Relaxed structures: MgZr3N4

In MgZr3N4, one N atom in 20 (next to 2 Mg and 4 Zr) was replaced by P or As. All runs used one cell of 40 atoms, in which the atoms and the lattice relaxed.

MgZr3N4 (I4/mmm), relaxed in HSE06:
{"group": "I4/mmm", "cell": {"a": 4.506, "c": 9.077}, "sites": [["Mg", "2a", 0, 0, 0], ["N", "4c", 0, 0.5, 0], ["N", "4e", 0, 0, 0.2468], ["Zr", "2b", 0, 0, 0.5], ["Zr", "4d", 0, 0.5, 0.25]]}

MgZr3N4 (I4/mmm), relaxed in HISS:
{"group": "I4/mmm", "cell": {"a": 4.497, "c": 9.061}, "sites": [["Mg", "2a", 0, 0, 0], ["N", "4c", 0, 0.5, 0], ["N", "4e", 0, 0, 0.2469], ["Zr", "2b", 0, 0, 0.5], ["Zr", "4d", 0, 0.5, 0.25]]}

P substituting for N (next to 2 Mg and 4 Zr) in MgZr3N4 (I4/mmm), 1 in 20, relaxed in r2SCAN:
{"group": "C2/m", "cell": {"a": 14.383, "b": 9.235, "c": 10.176, "beta": 134.7}, "sites": [["Mg", "2b", 0, 0.5, 0], ["Mg", "4i", 0.1061, 0, 0.393], ["Mg", "4i", 0.2033, 0.5, 0.8018], ["N", "2d", 0, 0.5, 0.5], ["N", "4g", 0, 0.2511, 0], ["N", "4i", 0.0955, 0.5, 0.893], ["N", "4i", 0.1013, 0, 0.9046], ["N", "4i", 0.1955, 0.5, 0.294], ["N", "4i", 0.1998, 0, 0.2986], ["N", "8j", 0.1021, 0.2498, 0.3999], ["N", "8j", 0.2023, 0.2559, 0.8035], ["P", "2c", 0, 0, 0.5], ["Zr", "2a", 0, 0, 0], ["Zr", "4h", 0, 0.2655, 0.5], ["Zr", "4i", 0.1007, 0.5, 0.3977], ["Zr", "4i", 0.2144, 0, 0.8219], ["Zr", "8j", 0.099, 0.248, 0.8972], ["Zr", "8j", 0.2009, 0.2516, 0.2998]]}

P substituting for N (next to 2 Mg and 4 Zr) in MgZr3N4 (I4/mmm), 1 in 20, relaxed in PBEsol:
{"group": "C2/m", "cell": {"a": 14.296, "b": 9.174, "c": 10.115, "beta": 134.7}, "sites": [["Mg", "2b", 0, 0.5, 0], ["Mg", "4i", 0.1065, 0, 0.3934], ["Mg", "4i", 0.2029, 0.5, 0.8017], ["N", "2d", 0, 0.5, 0.5], ["N", "4g", 0, 0.2513, 0], ["N", "4i", 0.0954, 0.5, 0.8927], ["N", "4i", 0.1013, 0, 0.9041], ["N", "4i", 0.196, 0.5, 0.2945], ["N", "4i", 0.2001, 0, 0.2984], ["N", "8j", 0.1019, 0.2497, 0.4], ["N", "8j", 0.202, 0.255, 0.8031], ["P", "2c", 0, 0, 0.5], ["Zr", "2a", 0, 0, 0], ["Zr", "4h", 0, 0.2656, 0.5], ["Zr", "4i", 0.101, 0.5, 0.3984], ["Zr", "4i", 0.2145, 0, 0.8223], ["Zr", "8j", 0.0988, 0.2479, 0.8972], ["Zr", "8j", 0.2007, 0.2512, 0.2997]]}

P substituting for N (next to 2 Mg and 4 Zr) in MgZr3N4 (I4/mmm), 1 in 20, relaxed in HSE06:
{"group": "C2/m", "cell": {"a": 14.312, "b": 9.2, "c": 10.127, "beta": 134.69}, "sites": [["Mg", "2b", 0, 0.5, 0], ["Mg", "4i", 0.1059, 0, 0.3926], ["Mg", "4i", 0.2036, 0.5, 0.802], ["N", "2d", 0, 0.5, 0.5], ["N", "4g", 0, 0.2502, 0], ["N", "4i", 0.0955, 0.5, 0.893], ["N", "4i", 0.1011, 0, 0.9046], ["N", "4i", 0.1955, 0.5, 0.2939], ["N", "4i", 0.1995, 0, 0.2981], ["N", "8j", 0.1022, 0.2498, 0.4], ["N", "8j", 0.2023, 0.2554, 0.8035], ["P", "2c", 0, 0, 0.5], ["Zr", "2a", 0, 0, 0], ["Zr", "4h", 0, 0.2658, 0.5], ["Zr", "4i", 0.1006, 0.5, 0.3977], ["Zr", "4i", 0.2146, 0, 0.8225], ["Zr", "8j", 0.0989, 0.2486, 0.8968], ["Zr", "8j", 0.2013, 0.2519, 0.3003]]}

As substituting for N (next to 2 Mg and 4 Zr) in MgZr3N4 (I4/mmm), 1 in 20, relaxed in r2SCAN:
{"group": "C2/m", "cell": {"a": 14.392, "b": 9.267, "c": 10.186, "beta": 134.6}, "sites": [["As", "2c", 0, 0, 0.5], ["Mg", "2b", 0, 0.5, 0], ["Mg", "4i", 0.1073, 0, 0.3917], ["Mg", "4i", 0.2043, 0.5, 0.8024], ["N", "2d", 0, 0.5, 0.5], ["N", "4g", 0, 0.2506, 0], ["N", "4i", 0.0947, 0.5, 0.8916], ["N", "4i", 0.1018, 0, 0.9057], ["N", "4i", 0.1945, 0.5, 0.2924], ["N", "4i", 0.1996, 0, 0.2979], ["N", "8j", 0.1023, 0.2499, 0.4], ["N", "8j", 0.2022, 0.2555, 0.8035], ["Zr", "2a", 0, 0, 0], ["Zr", "4h", 0, 0.2697, 0.5], ["Zr", "4i", 0.1009, 0.5, 0.3971], ["Zr", "4i", 0.2182, 0, 0.8278], ["Zr", "8j", 0.0983, 0.2475, 0.8961], ["Zr", "8j", 0.2012, 0.2517, 0.3]]}

As substituting for N (next to 2 Mg and 4 Zr) in MgZr3N4 (I4/mmm), 1 in 20, relaxed in PBEsol:
{"group": "C2/m", "cell": {"a": 14.307, "b": 9.205, "c": 10.125, "beta": 134.61}, "sites": [["As", "2c", 0, 0, 0.5], ["Mg", "2b", 0, 0.5, 0], ["Mg", "4i", 0.1078, 0, 0.392], ["Mg", "4i", 0.2037, 0.5, 0.8022], ["N", "2d", 0, 0.5, 0.5], ["N", "4g", 0, 0.2509, 0], ["N", "4i", 0.0945, 0.5, 0.8911], ["N", "4i", 0.1017, 0, 0.9049], ["N", "4i", 0.1952, 0.5, 0.2931], ["N", "4i", 0.2, 0, 0.2977], ["N", "8j", 0.1021, 0.2499, 0.4001], ["N", "8j", 0.2021, 0.2547, 0.8033], ["Zr", "2a", 0, 0, 0], ["Zr", "4h", 0, 0.2696, 0.5], ["Zr", "4i", 0.1013, 0.5, 0.398], ["Zr", "4i", 0.2182, 0, 0.8278], ["Zr", "8j", 0.0982, 0.2474, 0.8962], ["Zr", "8j", 0.201, 0.2513, 0.2998]]}

As substituting for N (next to 2 Mg and 4 Zr) in MgZr3N4 (I4/mmm), 1 in 20, relaxed in HSE06:
{"group": "C2/m", "cell": {"a": 14.321, "b": 9.232, "c": 10.137, "beta": 134.58}, "sites": [["As", "2c", 0, 0, 0.5], ["Mg", "2b", 0, 0.5, 0], ["Mg", "4i", 0.1071, 0, 0.3912], ["Mg", "4i", 0.2045, 0.5, 0.8026], ["N", "2d", 0, 0.5, 0.5], ["N", "4g", 0, 0.2496, 0], ["N", "4i", 0.0948, 0.5, 0.8917], ["N", "4i", 0.1017, 0, 0.9056], ["N", "4i", 0.1946, 0.5, 0.2923], ["N", "4i", 0.1992, 0, 0.2971], ["N", "8j", 0.1025, 0.2498, 0.4], ["N", "8j", 0.2023, 0.2549, 0.8036], ["Zr", "2a", 0, 0, 0], ["Zr", "4h", 0, 0.27, 0.5], ["Zr", "4i", 0.1008, 0.5, 0.3972], ["Zr", "4i", 0.2183, 0, 0.8282], ["Zr", "8j", 0.0981, 0.2484, 0.8954], ["Zr", "8j", 0.2018, 0.2519, 0.3008]]}

As substituting for N (next to 2 Mg and 4 Zr) in MgZr3N4 (I4/mmm), 1 in 20, relaxed in HISS:
{"group": "C2/m", "cell": {"a": 14.295, "b": 9.216, "c": 10.118, "beta": 134.59}, "sites": [["As", "2c", 0, 0, 0.5], ["Mg", "2b", 0, 0.5, 0], ["Mg", "4i", 0.1068, 0, 0.391], ["Mg", "4i", 0.2046, 0.5, 0.8026], ["N", "2d", 0, 0.5, 0.5], ["N", "4g", 0, 0.2491, 0], ["N", "4i", 0.0949, 0.5, 0.8919], ["N", "4i", 0.1015, 0, 0.9057], ["N", "4i", 0.1945, 0.5, 0.2922], ["N", "4i", 0.1991, 0, 0.2972], ["N", "8j", 0.1026, 0.2501, 0.4], ["N", "8j", 0.2025, 0.2549, 0.8038], ["Zr", "2a", 0, 0, 0], ["Zr", "4h", 0, 0.2698, 0.5], ["Zr", "4i", 0.1006, 0.5, 0.3971], ["Zr", "4i", 0.2182, 0, 0.8279], ["Zr", "8j", 0.0982, 0.2486, 0.8952], ["Zr", "8j", 0.2019, 0.2522, 0.3008]]}
